Crystal record: Gd14Pb3P12 (R3)

The starting structure is that of Sr14Sn3As12 (R3), with Sr replaced by Gd, Sn replaced by Pb, and As replaced by P.

VASP relaxed the atoms and the lattice in PBE+U, with PBE PAW potentials (P, Gd, Pb_d), a 520 eV cutoff, Gaussian smearing of 0.1 eV, U = 6 eV on Gd f and 3×3×3 k-points along the computed cell's own vectors. The spins are collinear and spin–orbit coupling is left out, so no moment has an orbital part. An atom's moment is the part within a sphere round it, so the atoms' moments needn't add up to the cell's. In a test, a search of spin orders like the one below ended with antiparallel spins for three in four known antiferromagnets, and with parallel ones for seven in eight ferromagnets.

Computing times, on virtual CPUs of a shared Intel Xeon server
Method | k-points | Work | Runs | Total CPU time
PBE+U (VASP) | 3×3×3 | 1 cell of 29 atoms, relaxed | 6 | 66 h
A total includes any relaxation, mostly from another method's geometry, and further runs for band edges, spin states, other properties or references, whose cells and meshes can differ.

A machine-learned potential finds that the relaxed structure, once disturbed, distorts and gains about 46 meV per atom or more. The PBE+U formation energy is against the pure elements, each relaxed by the same method, and has no fitted corrections. In a test on known compounds, such values lay typically 0.05 eV per atom from measured enthalpies, and over 0.18 in one case of ten. It doesn't show whether the crystal is stable against other compounds.

Net spin moment of the 29-atom cell: PBE+U gives 104.66 μB
Formation energy: PBE+U gives −1.004 eV/atom
Volume: PBE+U gives 24.34 Å³ per atom

In PBE+U the state given has parallel spins, and no gap or one of under 0.1 eV. Its spins started with sizes of 7 μB on Gd. The crystal was first relaxed from a start with parallel spins, and two other patterns of signs were then tried at that geometry. The first state is the one given. The nearest other had antiparallel spins that don't cancel, with a net moment of 90.04 μB for this cell, and lay 6 meV per atom of Gd above it. So small a difference leaves the true order open. The relaxation kept the symmetry of the atoms and their starting spins. Any distortions of under 0.02 Å were then averaged out.

The crystal is trigonal, R3 (No. 146, hexagonal axes), with a = 12.540 Å, c = 15.546 Å. These and the sites are of the conventional cell, and the computed one has 29 atoms.

Element | Site | Position | Spin moment in PBE+U (μB)
P | 9b | 0.0875, 0.4675, 0.2201 | −0.06
P | 9b | 0.4215, 0.2974, 0.1404 | −0.06
P | 9b | 0.1650, 0.2090, 0.3007 | −0.09
P | 9b | 0.0346, 0.2206, 0.0662 | −0.07
Gd | 9b | 0.2426, 0.3765, 0.1582 | 7.02
Gd | 9b | 0.4640, 0.0468, 0.0634 | 7.01
Gd | 9b | 0.2961, 0.0890, 0.2417 | 7.01
Gd | 9b | 0.5876, 0.0478, 0.3204 | 6.99
Gd | 3a | 0, 0, 0.1712 | 7.08
Gd | 3a | 0, 0, 0.3903 | 7.07
Pb | 3a | 0, 0, 0.9762 | 0.06
Pb | 3a | 0, 0, 0.7899 | 0.04
Pb | 3a | 0, 0, 0.5937 | 0.03